Monoclinic Co3Al4 from first principles

The starting structure is that of Al (Fm-3m), with 3/7 of the Al replaced by Co in one ordered arrangement.

How was it computed?
We optimised the atoms and lattice with plane-wave PBEsol in VASP, keeping the symmetry. For comparison we relaxed it with the machine-learned potential PET-OMat-S.

Computing times, on virtual CPUs of a shared server
Method | k-points | One run
PBEsol (VASP) | 14×14×5 | 2.1 min on 2 CPUs
PET-OMat-S | n/a | under 1 s on 1 CPU
One run is the wall time to compute the 7-atom cell from scratch, at fixed geometry with those k-points, plus any analysis of its bands, orbitals and charges, which differs between methods.

The density of states is a broadened average over interpolated bands, and can be 20% or more from the value at the Fermi level itself. The properties listed below are for a state with no moment on Co.

What does the calculation predict?
Method | Formation energy (eV/atom) | Volume per atom (Å³) | Bulk modulus (GPa) | Density of states at E_F (states/eV per atom)
PBEsol | −0.356 | 12.68 | n/a | 0.63
PET-OMat-S | −0.338 | 13.04 | 117 | n/a

It has no band gap in PBEsol, and the states at the Fermi level are mainly Co d. The force field EAM disagrees on the volume per atom, giving 14.16 Å³.

What is known of its stability?
At 0 K, PET-OMat-S finds no imaginary vibration in a supercell of 56 atoms.

Where are the atoms?
data_Co3Al4
_symmetry_space_group_name_H-M 'Cm'
_symmetry_Int_Tables_number 8
_cell_length_a 8.695
_cell_length_b 2.7
_cell_length_c 7.562
_cell_angle_alpha 90
_cell_angle_beta 91.51
_cell_angle_gamma 90
loop_
_atom_site_label
_atom_site_fract_x
_atom_site_fract_y
_atom_site_fract_z
Al1 0.0142 0 0.0004
Al2 0.2765 0 0.7837
Al3 0.1067 0 0.4804
Al4 0.7475 0 0.2115
Co1 0.547 0 0.7408
Co2 0.8377 0 0.5246
Co3 0.4703 0 0.2586